Relaxed structures: Ti8AgPdZn2

A uniaxial stress strained Ti8AgPdZn2 along [001]. Positive strain is tensile. The atoms and the rest of the lattice relaxed, so that the only stress is the imposed one.

Ti8AgPdZn2 (I4/mmm), relaxed in r2SCAN+D3(BJ)-ATM:
{"group": "I4/mmm", "cell": {"a": 4.217, "c": 21.732}, "sites": [["Ag", "2b", 0, 0, 0.5], ["Pd", "2a", 0, 0, 0], ["Ti", "4e", 0, 0, 0.1705], ["Ti", "4e", 0, 0, 0.3299], ["Ti", "8g", 0, 0.5, 0.086], ["Zn", "4d", 0, 0.5, 0.25]]}

Ti8AgPdZn2 (I4/mmm), -1% uniaxial strain along [001], relaxed in r2SCAN:
{"group": "I4/mmm", "cell": {"a": 4.25, "c": 21.603}, "sites": [["Ag", "2b", 0, 0, 0.5], ["Pd", "2a", 0, 0, 0], ["Ti", "4e", 0, 0, 0.1704], ["Ti", "4e", 0, 0, 0.33], ["Ti", "8g", 0, 0.5, 0.086], ["Zn", "4d", 0, 0.5, 0.25]]}

Ti8AgPdZn2 (I4/mmm), -1% uniaxial strain along [001], relaxed in PBEsol:
{"group": "I4/mmm", "cell": {"a": 4.21, "c": 21.485}, "sites": [["Ag", "2b", 0, 0, 0.5], ["Pd", "2a", 0, 0, 0], ["Ti", "4e", 0, 0, 0.1701], ["Ti", "4e", 0, 0, 0.3302], ["Ti", "8g", 0, 0.5, 0.0858], ["Zn", "4d", 0, 0.5, 0.25]]}

Ti8AgPdZn2 (I4/mmm), -1% uniaxial strain along [001], relaxed in r2SCAN+D3(BJ)-ATM:
{"group": "I4/mmm", "cell": {"a": 4.235, "c": 21.515}, "sites": [["Ag", "2b", 0, 0, 0.5], ["Pd", "2a", 0, 0, 0], ["Ti", "4e", 0, 0, 0.1705], ["Ti", "4e", 0, 0, 0.3298], ["Ti", "8g", 0, 0.5, 0.086], ["Zn", "4d", 0, 0.5, 0.25]]}

Ti8AgPdZn2 (I4/mmm), -0.5% uniaxial strain along [001], relaxed in r2SCAN:
{"group": "I4/mmm", "cell": {"a": 4.241, "c": 21.712}, "sites": [["Ag", "2b", 0, 0, 0.5], ["Pd", "2a", 0, 0, 0], ["Ti", "4e", 0, 0, 0.1704], ["Ti", "4e", 0, 0, 0.33], ["Ti", "8g", 0, 0.5, 0.086], ["Zn", "4d", 0, 0.5, 0.25]]}

Ti8AgPdZn2 (I4/mmm), -0.5% uniaxial strain along [001], relaxed in PBEsol:
{"group": "I4/mmm", "cell": {"a": 4.2, "c": 21.593}, "sites": [["Ag", "2b", 0, 0, 0.5], ["Pd", "2a", 0, 0, 0], ["Ti", "4e", 0, 0, 0.1701], ["Ti", "4e", 0, 0, 0.3303], ["Ti", "8g", 0, 0.5, 0.0858], ["Zn", "4d", 0, 0.5, 0.25]]}

Ti8AgPdZn2 (I4/mmm), -0.5% uniaxial strain along [001], relaxed in r2SCAN+D3(BJ)-ATM:
{"group": "I4/mmm", "cell": {"a": 4.226, "c": 21.624}, "sites": [["Ag", "2b", 0, 0, 0.5], ["Pd", "2a", 0, 0, 0], ["Ti", "4e", 0, 0, 0.1705], ["Ti", "4e", 0, 0, 0.3299], ["Ti", "8g", 0, 0.5, 0.086], ["Zn", "4d", 0, 0.5, 0.25]]}

Ti8AgPdZn2 (I4/mmm), +0.5% uniaxial strain along [001], relaxed in r2SCAN:
{"group": "I4/mmm", "cell": {"a": 4.224, "c": 21.931}, "sites": [["Ag", "2b", 0, 0, 0.5], ["Pd", "2a", 0, 0, 0], ["Ti", "4e", 0, 0, 0.1704], ["Ti", "4e", 0, 0, 0.3301], ["Ti", "8g", 0, 0.5, 0.086], ["Zn", "4d", 0, 0.5, 0.25]]}

Ti8AgPdZn2 (I4/mmm), +0.5% uniaxial strain along [001], relaxed in PBEsol:
{"group": "I4/mmm", "cell": {"a": 4.182, "c": 21.81}, "sites": [["Ag", "2b", 0, 0, 0.5], ["Pd", "2a", 0, 0, 0], ["Ti", "4e", 0, 0, 0.17], ["Ti", "4e", 0, 0, 0.3304], ["Ti", "8g", 0, 0.5, 0.0857], ["Zn", "4d", 0, 0.5, 0.25]]}

Ti8AgPdZn2 (I4/mmm), +0.5% uniaxial strain along [001], relaxed in r2SCAN+D3(BJ)-ATM:
{"group": "I4/mmm", "cell": {"a": 4.208, "c": 21.841}, "sites": [["Ag", "2b", 0, 0, 0.5], ["Pd", "2a", 0, 0, 0], ["Ti", "4e", 0, 0, 0.1705], ["Ti", "4e", 0, 0, 0.33], ["Ti", "8g", 0, 0.5, 0.086], ["Zn", "4d", 0, 0.5, 0.25]]}

Ti8AgPdZn2 (I4/mmm), +1% uniaxial strain along [001], relaxed in r2SCAN:
{"group": "I4/mmm", "cell": {"a": 4.215, "c": 22.04}, "sites": [["Ag", "2b", 0, 0, 0.5], ["Pd", "2a", 0, 0, 0], ["Ti", "4e", 0, 0, 0.1703], ["Ti", "4e", 0, 0, 0.3302], ["Ti", "8g", 0, 0.5, 0.086], ["Zn", "4d", 0, 0.5, 0.25]]}

Ti8AgPdZn2 (I4/mmm), +1% uniaxial strain along [001], relaxed in PBEsol:
{"group": "I4/mmm", "cell": {"a": 4.173, "c": 21.919}, "sites": [["Ag", "2b", 0, 0, 0.5], ["Pd", "2a", 0, 0, 0], ["Ti", "4e", 0, 0, 0.1699], ["Ti", "4e", 0, 0, 0.3305], ["Ti", "8g", 0, 0.5, 0.0857], ["Zn", "4d", 0, 0.5, 0.25]]}

Ti8AgPdZn2 (I4/mmm), +1% uniaxial strain along [001], relaxed in r2SCAN+D3(BJ)-ATM:
{"group": "I4/mmm", "cell": {"a": 4.199, "c": 21.95}, "sites": [["Ag", "2b", 0, 0, 0.5], ["Pd", "2a", 0, 0, 0], ["Ti", "4e", 0, 0, 0.1705], ["Ti", "4e", 0, 0, 0.3301], ["Ti", "8g", 0, 0.5, 0.086], ["Zn", "4d", 0, 0.5, 0.25]]}

Ti8AgPdZn2 (I4/mmm), +1% uniaxial strain along [001], other dimensions held, relaxed in r2SCAN:
{"group": "I4/mmm", "cell": {"a": 4.232, "c": 22.04}, "sites": [["Ag", "2b", 0, 0, 0.5], ["Pd", "2a", 0, 0, 0], ["Ti", "4e", 0, 0, 0.1703], ["Ti", "4e", 0, 0, 0.3302], ["Ti", "8g", 0, 0.5, 0.0859], ["Zn", "4d", 0, 0.5, 0.25]]}

Ti8AgPdZn2 (I4/mmm), +1% uniaxial strain along [001], other dimensions held, relaxed in PBEsol:
{"group": "I4/mmm", "cell": {"a": 4.191, "c": 21.919}, "sites": [["Ag", "2b", 0, 0, 0.5], ["Pd", "2a", 0, 0, 0], ["Ti", "4e", 0, 0, 0.1699], ["Ti", "4e", 0, 0, 0.3305], ["Ti", "8g", 0, 0.5, 0.0857], ["Zn", "4d", 0, 0.5, 0.25]]}

Ti8AgPdZn2 (I4/mmm), +1% uniaxial strain along [001], other dimensions held, relaxed in r2SCAN+D3(BJ)-ATM:
{"group": "I4/mmm", "cell": {"a": 4.217, "c": 21.95}, "sites": [["Ag", "2b", 0, 0, 0.5], ["Pd", "2a", 0, 0, 0], ["Ti", "4e", 0, 0, 0.1704], ["Ti", "4e", 0, 0, 0.3301], ["Ti", "8g", 0, 0.5, 0.086], ["Zn", "4d", 0, 0.5, 0.25]]}
